Relaxed structures: Cd2STe

The amount of Sb in strained Cd2STe was varied, by putting it in place of one S atom in cells of 36, 24 and 16 atoms. In each cell the atoms and the lattice normal to the strained plane relaxed.

Cd2STe (P3m1), under +3% of biaxial strain in the (0001) plane (on the ordered crystal's own axes), relaxed in r2SCAN:
{"group": "P3m1", "cell": {"a": 4.477, "c": 7.09}, "sites": [["Cd", "1a", 0, 0, 0.9758], ["Cd", "1b", "1/3", "2/3", 0.5276], ["S", "1a", 0, 0, 0.6165], ["Te", "1b", "1/3", "2/3", 0.1261]]}

Sb substituting for S in Cd2STe (P3m1), under +3% of biaxial strain in the (0001) plane (on the ordered crystal's own axes), 11.1% Sb, relaxed in PBEsol:
{"group": "R3m", "cell": {"a": 13.43, "c": 21.097}, "sites": [["Cd", "3a", 0, 0, 0.2307], ["Cd", "3a", 0, 0, 0.5523], ["Cd", "3a", 0, 0, 0.8969], ["Cd", "9b", 0.1012, 0.5506, 0.3803], ["Cd", "9b", 0.1102, 0.5551, 0.0445], ["Cd", "9b", 0.111, 0.222, 0.046], ["Cd", "18c", 0.0004, 0.3335, 0.2315], ["S", "3a", 0, 0, 0.0174], ["S", "3a", 0, 0, 0.3506], ["S", "18c", 0.0006, 0.3376, 0.6842], ["Sb", "3a", 0, 0, 0.6827], ["Te", "9b", 0.1064, 0.5532, 0.1782], ["Te", "9b", 0.1092, 0.5546, 0.5157], ["Te", "9b", 0.111, 0.5555, 0.8478]]}

Sb substituting for S in Cd2STe (P3m1), under +3% of biaxial strain in the (0001) plane (on the ordered crystal's own axes), 11.1% Sb, relaxed in r2SCAN:
{"group": "R3m", "cell": {"a": 13.43, "c": 21.499}, "sites": [["Cd", "3a", 0, 0, 0.2313], ["Cd", "3a", 0, 0, 0.5531], ["Cd", "3a", 0, 0, 0.8976], ["Cd", "9b", 0.1016, 0.5508, 0.3809], ["Cd", "9b", 0.1101, 0.555, 0.045], ["Cd", "9b", 0.1109, 0.2218, 0.0468], ["Cd", "18c", 0.0005, 0.3337, 0.2321], ["S", "3a", 0, 0, 0.0168], ["S", "3a", 0, 0, 0.3499], ["S", "18c", 0.0005, 0.3378, 0.6835], ["Sb", "3a", 0, 0, 0.6819], ["Te", "9b", 0.1063, 0.5531, 0.1774], ["Te", "9b", 0.1091, 0.5546, 0.5152], ["Te", "9b", 0.1109, 0.5555, 0.8473]]}

Sb substituting for S in Cd2STe (P3m1), under +3% of biaxial strain in the (0001) plane (on the ordered crystal's own axes), 16.7% Sb, spin-polarized, relaxed in PBEsol:
{"group": "P31m", "cell": {"a": 7.754, "c": 14.114}, "sites": [["Cd", "1a", 0, 0, 0.5029], ["Cd", "1a", 0, 0, 0.9889], ["Cd", "2b", "1/3", "2/3", 0.4859], ["Cd", "2b", "1/3", "2/3", 0.9847], ["Cd", "3c", 0, 0.3336, 0.7661], ["Cd", "3c", 0, 0.3505, 0.2632], ["S", "1a", 0, 0, 0.8086], ["S", "2b", "1/3", "2/3", 0.3075], ["S", "2b", "1/3", "2/3", 0.8061], ["Sb", "1a", 0, 0, 0.3061], ["Te", "3c", 0, 0.3367, 0.0596], ["Te", "3c", 0, 0.3396, 0.5656]]}

Sb substituting for S in Cd2STe (P3m1), under +3% of biaxial strain in the (0001) plane (on the ordered crystal's own axes), 16.7% Sb, spin-polarized, relaxed in r2SCAN:
{"group": "P31m", "cell": {"a": 7.754, "c": 14.335}, "sites": [["Cd", "1a", 0, 0, 0.5108], ["Cd", "1a", 0, 0, 0.9871], ["Cd", "2b", "1/3", "2/3", 0.4831], ["Cd", "2b", "1/3", "2/3", 0.9852], ["Cd", "3c", 0, 0.3342, 0.7652], ["Cd", "3c", 0, 0.3513, 0.2621], ["S", "1a", 0, 0, 0.8079], ["S", "2b", "1/3", "2/3", 0.3072], ["S", "2b", "1/3", "2/3", 0.8073], ["Sb", "1a", 0, 0, 0.3072], ["Te", "3c", 0, 0.3353, 0.0602], ["Te", "3c", 0, 0.3424, 0.5655]]}

Sb substituting for S in Cd2STe (P3m1), under +3% of biaxial strain in the (0001) plane (on the ordered crystal's own axes), 25% Sb, relaxed in PBEsol:
16
Lattice="2.2769 3.8545 7.066 -2.1997 -3.8991 7.066 8.9532 0 0.0469" pbc="T T T"
S 2.217 1.342 2.745
S 6.707 1.297 2.764
Cd 4.433 0.156 3.333
Cd 8.96 -0.004 3.355
Te 0.127 -0.073 6.136
Te 4.526 -0.075 6.195
Cd 6.808 1.239 7.025
Cd 0.092 -2.616 7.295
Cd 4.586 -2.648 7.307
Cd 2.312 1.228 7.295
S 2.223 1.263 9.811
Sb 6.69 1.307 9.819
Cd 4.359 -0.062 10.399
Cd 9.006 -0.03 10.511
Te 0.157 -0.09 13.328
Te 4.605 -0.027 13.261

Sb substituting for S in Cd2STe (P3m1), under +3% of biaxial strain in the (0001) plane (on the ordered crystal's own axes), 25% Sb, relaxed in r2SCAN:
16
Lattice="2.2794 3.8531 7.2168 -2.1972 -3.9006 7.2168 8.9532 0 0.051" pbc="T T T"
S 2.227 1.331 2.787
S 6.717 1.291 2.802
Cd 8.966 -0.008 3.442
Cd 4.445 0.138 3.424
Te 0.113 -0.065 6.25
Te 4.512 -0.069 6.312
Cd 6.79 1.249 7.203
Cd 0.085 -2.603 7.467
Cd 4.577 -2.643 7.472
Cd 2.297 1.228 7.467
S 2.24 1.259 10.004
Sb 6.719 1.29 10.006
Cd 4.382 -0.066 10.64
Cd 0.074 -0.043 10.714
Te 4.595 -0.02 13.529
Te 0.156 -0.09 13.605
